Relaxed structures: AuAl2

The amount of Ga in AuAl2 was varied, by putting it in place of one Au atom in cells of 60, 39 and 24 atoms. In each cell the atoms and the lattice relaxed.

AuAl2 (Fm-3m), relaxed in MS2 (VASP):
{"group": "Fm-3m", "cell": {"a": 6.002}, "sites": [["Al", "8c", 0.25, 0.25, 0.25], ["Au", "4a", 0, 0, 0]]}

Ga substituting for Au in AuAl2 (Fm-3m), 5% Ga, relaxed in r2SCAN (our DFT code):
{"group": "I4/m", "cell": {"a": 13.448, "c": 11.994}, "sites": [["Al", "16i", 0.0497, 0.8501, 0.3755], ["Al", "16i", 0.0502, 0.3508, 0.1246], ["Al", "16i", 0.0504, 0.3499, 0.3748], ["Al", "16i", 0.0507, 0.8481, 0.1257], ["Al", "16i", 0.2489, 0.7504, 0.3752], ["Au", "2b", 0, 0, 0.5], ["Au", "4d", 0, 0.5, 0.25], ["Au", "8h", 0.0994, 0.7, 0.5], ["Au", "8h", 0.1003, 0.7003, 0], ["Au", "16i", 0.1, 0.1995, 0.2491], ["Ga", "2a", 0, 0, 0]]}

Ga substituting for Au in AuAl2 (Fm-3m), 5% Ga, relaxed in PBEsol (our DFT code):
{"group": "I4/m", "cell": {"a": 13.439, "c": 11.978}, "sites": [["Al", "16i", 0.0498, 0.85, 0.3756], ["Al", "16i", 0.05, 0.3507, 0.1246], ["Al", "16i", 0.0505, 0.3499, 0.3748], ["Al", "16i", 0.0507, 0.8483, 0.1257], ["Al", "16i", 0.2488, 0.7503, 0.375], ["Au", "2b", 0, 0, 0.5], ["Au", "4d", 0, 0.5, 0.25], ["Au", "8h", 0.0994, 0.6997, 0.5], ["Au", "8h", 0.1005, 0.7006, 0], ["Au", "16i", 0.0998, 0.1994, 0.2491], ["Ga", "2a", 0, 0, 0]]}

Ga substituting for Au in AuAl2 (Fm-3m), 5% Ga, relaxed in HSE06 (our DFT code):
{"group": "I4/m", "cell": {"a": 13.472, "c": 12.005}, "sites": [["Al", "16i", 0.0497, 0.8501, 0.3757], ["Al", "16i", 0.0502, 0.3509, 0.1244], ["Al", "16i", 0.0506, 0.3499, 0.3749], ["Al", "16i", 0.0508, 0.8478, 0.126], ["Al", "16i", 0.2488, 0.7504, 0.3753], ["Au", "2b", 0, 0, 0.5], ["Au", "4d", 0, 0.5, 0.25], ["Au", "8h", 0.0994, 0.7, 0.5], ["Au", "8h", 0.1003, 0.7005, 0], ["Au", "16i", 0.0999, 0.1995, 0.2491], ["Ga", "2a", 0, 0, 0]]}

Ga substituting for Au in AuAl2 (Fm-3m), 7.69% Ga, relaxed in r2SCAN (our DFT code):
{"group": "R-3", "cell": {"a": 15.294, "c": 10.45}, "sites": [["Al", "6c", 0, 0, 0.2526], ["Al", "18f", 0.0251, 0.5901, 0.9169], ["Al", "18f", 0.0257, 0.5896, 0.418], ["Al", "18f", 0.0518, 0.1802, 0.5817], ["Al", "18f", 0.0518, 0.1816, 0.085], ["Au", "18f", 0.0263, 0.5898, 0.6673], ["Au", "18f", 0.0514, 0.179, 0.3325], ["Ga", "3a", 0, 0, 0]]}

Ga substituting for Au in AuAl2 (Fm-3m), 7.69% Ga, relaxed in PBEsol (our DFT code):
{"group": "R-3", "cell": {"a": 15.284, "c": 10.431}, "sites": [["Al", "6c", 0, 0, 0.2525], ["Al", "18f", 0.0251, 0.5901, 0.9172], ["Al", "18f", 0.0258, 0.5896, 0.418], ["Al", "18f", 0.0517, 0.1814, 0.0848], ["Al", "18f", 0.0519, 0.1801, 0.5819], ["Au", "18f", 0.0262, 0.5898, 0.6676], ["Au", "18f", 0.0515, 0.1791, 0.3325], ["Ga", "3a", 0, 0, 0]]}

Ga substituting for Au in AuAl2 (Fm-3m), 7.69% Ga, relaxed in HSE06 (our DFT code):
{"group": "R-3", "cell": {"a": 15.307, "c": 10.467}, "sites": [["Al", "6c", 0, 0, 0.2529], ["Al", "18f", 0.0251, 0.5902, 0.9168], ["Al", "18f", 0.0257, 0.5894, 0.4183], ["Al", "18f", 0.0518, 0.1804, 0.5815], ["Al", "18f", 0.0519, 0.1819, 0.0854], ["Au", "18f", 0.0264, 0.59, 0.6674], ["Au", "18f", 0.0514, 0.179, 0.3326], ["Ga", "3a", 0, 0, 0]]}

Ga substituting for Au in AuAl2 (Fm-3m), 12.5% Ga, relaxed in r2SCAN (our DFT code):
{"group": "Fm-3m", "cell": {"a": 12.019}, "sites": [["Al", "32f", 0.1243, 0.1243, 0.3757], ["Al", "32f", 0.127, 0.127, 0.127], ["Au", "4b", 0, 0, 0.5], ["Au", "24d", 0, 0.25, 0.25], ["Ga", "4a", 0, 0, 0]]}

Ga substituting for Au in AuAl2 (Fm-3m), 12.5% Ga, relaxed in PBEsol (our DFT code):
{"group": "Fm-3m", "cell": {"a": 12.005}, "sites": [["Al", "32f", 0.1243, 0.1243, 0.3757], ["Al", "32f", 0.127, 0.127, 0.127], ["Au", "4b", 0, 0, 0.5], ["Au", "24d", 0, 0.25, 0.25], ["Ga", "4a", 0, 0, 0]]}

Ga substituting for Au in AuAl2 (Fm-3m), 12.5% Ga, relaxed in LDA (GPAW):
{"group": "Fm-3m", "cell": {"a": 11.928}, "sites": [["Al", "32f", 0.1243, 0.1243, 0.3757], ["Al", "32f", 0.1274, 0.1274, 0.1274], ["Au", "4b", 0, 0, 0.5], ["Au", "24d", 0, 0.25, 0.25], ["Ga", "4a", 0, 0, 0]]}

Ga substituting for Au in AuAl2 (Fm-3m), 12.5% Ga, relaxed in MS2 (VASP):
{"group": "Fm-3m", "cell": {"a": 12.002}, "sites": [["Al", "32f", 0.1243, 0.1243, 0.3757], ["Al", "32f", 0.127, 0.127, 0.127], ["Au", "4b", 0, 0, 0.5], ["Au", "24d", 0, 0.25, 0.25], ["Ga", "4a", 0, 0, 0]]}

Ga substituting for Au in AuAl2 (Fm-3m), 12.5% Ga, relaxed in HSE06 (our DFT code):
{"group": "Fm-3m", "cell": {"a": 12.033}, "sites": [["Al", "32f", 0.1243, 0.1243, 0.3757], ["Al", "32f", 0.1273, 0.1273, 0.1273], ["Au", "4b", 0, 0, 0.5], ["Au", "24d", 0, 0.25, 0.25], ["Ga", "4a", 0, 0, 0]]}
